CrPt6As (P4/mmm)

This crystal was built from CrPt6Sb (P4/mmm) by replacing Sb by Bi, then replacing Bi by As.

How was it computed?
We optimised the atoms and lattice with plane-wave PBEsol in VASP, keeping the symmetry. For comparison we relaxed it with the machine-learned potential PET-OMat-S.

Computing times, on virtual CPUs of a shared AMD EPYC server
Method | k-points | One run
PBEsol (VASP) | 10×10×5 | not given
HLE17 (VASP) | 10×10×5 | not given
rSCAN (GPAW) | 10×10×5 | 11 min on 8 CPUs
PET-OMat-S | n/a | under 1 s on 1 CPU
PBEsol+DMFT (w2dynamics) | 10×10×6 | not given
One run is the wall time to compute the 8-atom cell from scratch, at fixed geometry with those k-points, plus any analysis of its bands, orbitals and charges, which differs between methods. DMFT's k-points and times are for primitive cells, which can have fewer atoms, and one run covers its bands and all the iterations of its loop.

A machine-learned potential finds that this structure, once disturbed, distorts and gains at least 13 meV per atom. The anisotropy is the energy with the spins across an axis, as a mean over such directions, less that with them along it. Here that axis is the crystal's main axis of symmetry. It is the spin-orbit part alone, with no dipolar or shape energy, for a perfectly ordered crystal at 0 K, from the magnetic force theorem on a finer k-mesh than the one listed (in the first method, 17×17×8). In tests on 17 metals, PBEsol gave the measured sign for 16, but came within a factor of two for only 10. The spins were started parallel, and another order may lie lower.

Where are the atoms?
The crystal is tetragonal (P4/mmm). Its primitive cell in POSCAR format:
CrPt6As
1.0
3.8836 0 0
0 3.8836 0
0 0 7.9208
Cr As Pt
1 1 6
Direct
0 0 0
0 0 0.5
0.5 0.5 0
0.5 0.5 0.5
0 0.5 0.2421
0 0.5 0.7579
0.5 0 0.2421
0.5 0 0.7579

What does the calculation predict?
Formation energy (eV/atom): PBEsol gives −0.101, PET-OMat-S gives −0.126
Spin moment per atom (μB): PBEsol gives 0.47
Volume per atom (Å³): PBEsol gives 14.93, PET-OMat-S gives 15.50
Magnetocrystalline anisotropy (positive for an easy axis), in meV/atom: PBEsol gives 0.599

It has no band gap in PBEsol, and the states at the Fermi level are mainly Pt d and Cr d. In GPAW, PBEsol gives a magnetocrystalline anisotropy (positive for an easy axis) of 0.517 meV/atom. The hybrid HSE06 in the program VASP has no result, as it failed a test of convergence. Dynamical mean-field theory (PBEsol+DMFT in w2dynamics; U = 4.5 eV and J = 0.7 eV on Cr d; a static U of 2 eV on As p) describes the paramagnet at 600 K. Such results depend on U and J, and some true Mott insulators stay metals. The paramagnet is a metal whose carriers scatter off the localised d electrons of Cr, so no mass enhancement is given. It has unscreened d moments of up to 3.9 μB.

What is known of its stability?
At 0 K, PET-OMat-S finds it unstable, with imaginary vibration at the zone centre (down to 57i cm⁻¹).